Relaxed structures: BaCF

In BaCF, every C atom was replaced by Si or Ge. Each began in the structure of BaCF, and the atoms and the lattice relaxed within its symmetry.

BaCF (C2/m), relaxed in r2SCAN (VASP):
{"group": "C2/m", "cell": {"a": 7.71, "b": 4.378, "c": 7.652, "beta": 94.81}, "sites": [["Ba", "4i", 0.1486, 0, 0.2663], ["C", "4i", 0.0403, 0.5, 0.932], ["F", "4i", 0.176, 0, 0.614]]}

BaSiF (R-3m), relaxed in PBEsol (GPAW):
{"group": "R-3m", "cell": {"a": 4.16, "c": 26.993}, "sites": [["Ba", "6c", 0, 0, 0.0976], ["F", "6c", 0, 0, 0.1976], ["Si", "6c", 0, 0, 0.3465]]}

BaGeF (R-3m), relaxed in r2SCAN (VASP):
{"group": "R-3m", "cell": {"a": 4.278, "c": 27.165}, "sites": [["Ba", "6c", 0, 0, 0.0992], ["F", "6c", 0, 0, 0.1977], ["Ge", "6c", 0, 0, 0.3508]]}

BaGeF (R-3m), relaxed in PBEsol (GPAW):
{"group": "R-3m", "cell": {"a": 4.261, "c": 26.923}, "sites": [["Ba", "6c", 0, 0, 0.099], ["F", "6c", 0, 0, 0.198], ["Ge", "6c", 0, 0, 0.351]]}
